Relaxed structures: GaAlBAs3

In GaAlBAs3, one B atom in 4 was replaced by Si or Hg. All runs used one cell of 24 atoms, in which the atoms and the lattice relaxed.

Si substituting for B in GaAlBAs3 (C2221), 1 in 4, relaxed in PBE (GPAW):
24
Lattice="5.578 -0.0026 5.5091 -5.636 -0.0061 5.5677 2.801 -8.0784 -0.0082" pbc="T T T"
Ga -0.006 -1.252 1.387
As 4.367 -5.543 2.496
As -1.682 -0.003 2.803
As 1.424 -2.693 2.859
Ga 2.742 -6.657 4.119
Si 2.787 -1.224 4.135
Al -0.087 -4.108 4.176
B -2.827 -1.214 4.175
As -1.604 -2.545 5.317
As 4.154 -2.702 5.409
As -3.967 -0.006 5.546
As 4.305 -7.965 5.653
As 6.819 -5.594 5.751
As 1.192 -5.486 5.75
B -0.035 -6.82 6.861
Al -2.82 -4.037 6.878
Ga -0.035 -1.401 6.926
B 5.566 -6.84 6.967
Al 2.744 -4.007 6.968
As 4.314 -5.534 8.085
As 1.216 -7.967 8.166
As 1.515 -2.557 8.553
Ga 2.788 -6.713 9.706
Al 0.014 -4.181 9.677

Hg substituting for B in GaAlBAs3 (C2221), 1 in 4, relaxed in PBE (GPAW):
24
Lattice="5.5011 -0.0114 5.5427 -5.4958 0.0112 5.538 2.7658 -8.3924 0.0014" pbc="T T T"
Ga 0.008 -1.4 1.384
As 4.313 -5.746 2.513
As 1.407 -2.913 2.718
As 1.167 -8.387 2.801
Al -0.044 -4.186 4.14
Ga 2.73 -6.905 4.165
B -2.748 -1.254 4.164
Hg 2.748 -1.266 4.187
As -1.509 -2.595 5.304
As 4.155 -2.958 5.541
As -3.89 -0.012 5.521
As 6.769 -5.89 5.741
As 1.199 -5.604 5.702
As 4.216 -8.119 5.787
B 0.03 -7.014 6.787
Al -2.71 -4.231 6.783
Ga -0.002 -1.391 6.925
B 5.489 -7.049 7.073
Al 2.756 -4.214 7.059
As 1.277 -8.159 8.031
As 4.275 -5.746 8.241
As 1.512 -2.628 8.555
Ga 2.777 -7.082 9.691
Al 0.095 -4.355 9.715
